Tetragonal FeOF from first principles

The starting structure is Materials Project mp-1178215.

VASP relaxed the atoms and the lattice in PBE+U, with PBE PAW potentials (O, F, Fe_pv), a 520 eV cutoff, Gaussian smearing of 0.05 eV, U = 5.3 eV on Fe d and 4×4×7 k-points along the computed cell's own vectors. r2SCAN was run once at that geometry, with no U, from the same starting spins. The spins are collinear and spin–orbit coupling is left out, so no moment has an orbital part. An atom's moment is the part within a sphere round it, so the atoms' moments needn't add up to the cell's. In a test, such moments on V to Ni lay typically 0.2 to 0.4 μB from measured ordered moments. In a test, a search of spin orders like the one below ended with antiparallel spins for three in four known antiferromagnets, and with parallel ones for seven in eight ferromagnets.

Computing times, on virtual CPUs of a shared server
Method | k-points | Work | Runs | Total CPU time
PBE+U (VASP) | 4×4×7 | 1 cell of 12 atoms, relaxed | 9 | 2.3 h
r2SCAN (VASP) | 4×4×7 | 1 cell of 12 atoms, fixed geometry | 1 | 44 min
A total includes any relaxation, mostly from another method's geometry, and further runs for band edges, spin states, other properties or references, whose cells and meshes can differ.

The PBE+U formation energy is against the pure elements, each relaxed by the same method but with no U on Fe. It includes the fitted corrections of Wang et al. (2021) that the Materials Project uses: −0.687 eV for each O, −0.462 eV for each F and −2.256 eV for each Fe. In a test on known compounds, such values lay typically 0.05 eV per atom from measured enthalpies, and over 0.18 in one case of ten. It doesn't show whether the crystal is stable against other compounds.

The crystal is tetragonal (P42/m). Its 12-atom cell in fractional coordinates:
a, b, c = 6.652, 6.652, 3.067 Å; α, β, γ = 90°, 90°, 90°
O 0.9496 0.7421 0.5
O 0.7421 0.0504 0
O 0.2579 0.9496 0
O 0.0504 0.2579 0.5
F 0.4456 0.2615 0.5
F 0.2615 0.5544 0
F 0.7385 0.4456 0
F 0.5544 0.7385 0.5
Fe 0.2353 0.7724 0.5
Fe 0.7647 0.2276 0.5
Fe 0.2276 0.2353 0
Fe 0.7724 0.7647 0

Spin moments in μB, in the same order of atoms:
PBE+U: −0.10 0.10 0.10 −0.10 −0.04 0.04 0.04 −0.04 4.28 4.28 −4.28 −4.28
r2SCAN: −0.12 0.12 0.12 −0.12 −0.05 0.05 0.05 −0.05 4.05 4.05 −4.05 −4.05

Net spin moment of the 12-atom cell: PBE+U gives 0.00 μB, r2SCAN gives 0.00 μB
Formation energy: PBE+U gives −2.129 eV/atom
Volume: PBE+U gives 11.31 Å³ per atom

In PBE+U the state given has antiparallel spins that cancel, and a gap at the computed k-points. Its spins started with sizes of 5 μB on Fe. The crystal was first relaxed from a start with parallel spins, and two other patterns of signs were then tried at that geometry. The lower lay 171 meV per atom of Fe below the first state, so it was relaxed in its turn and is the one given. The first had parallel spins, with a net moment of 20.00 μB for this cell. An order that wasn't tried may lie lower. The relaxation kept the symmetry of the atoms and their starting spins. Any distortions of under 0.02 Å were then averaged out.